Relaxed structures: InAs

One point defect at a time was put into InAs: As-on-In antisite; As vacancy; Cu interstitial. The perfect cell has 32 atoms. Its lattice was held, and the atoms relaxed.

A neutral As-on-In antisite in InAs (F-43m), 32-atom cell, relaxed in PBEsol (GPAW):
{"group": "I-43m", "cell": {"a": 12.156}, "sites": [["As", "2a", 0, 0, 0], ["As", "8c", 0.124, 0.124, 0.124], ["As", "24g", 0.1246, 0.3747, 0.3747], ["In", "6b", 0, 0, 0.5], ["In", "24g", 0.0008, 0.2497, 0.7503]]}

A neutral As vacancy in InAs (F-43m), 32-atom cell, spin-polarized, relaxed in PBEsol (GPAW):
{"group": "I-43m", "cell": {"a": 12.156}, "sites": [["As", "6b", 0, 0, 0.5], ["As", "24g", 0.001, 0.246, 0.754], ["In", "8c", 0.1103, 0.1103, 0.8897], ["In", "24g", 0.1261, 0.3734, 0.6266]]}

A neutral Cu interstitial in InAs (F-43m), 32-atom cell, relaxed in PBEsol (GPAW):
{"group": "R3m", "cell": {"a": 17.192, "c": 10.528}, "sites": [["As", "3a", 0, 0, 0.7538], ["As", "9b", 0.0011, 0.5005, 0.7564], ["As", "9b", 0.0826, 0.1652, 0.4234], ["As", "9b", 0.1668, 0.0834, 0.0878], ["As", "18c", 0.0827, 0.4156, 0.4233], ["Cu", "3a", 0, 0, 0.5061], ["In", "3a", 0, 0, 0.0075], ["In", "9b", 0.0845, 0.1691, 0.6751], ["In", "9b", 0.1671, 0.3343, 0.3389], ["In", "9b", 0.1691, 0.0845, 0.337], ["In", "18c", 0, 0.25, 0.006]]}
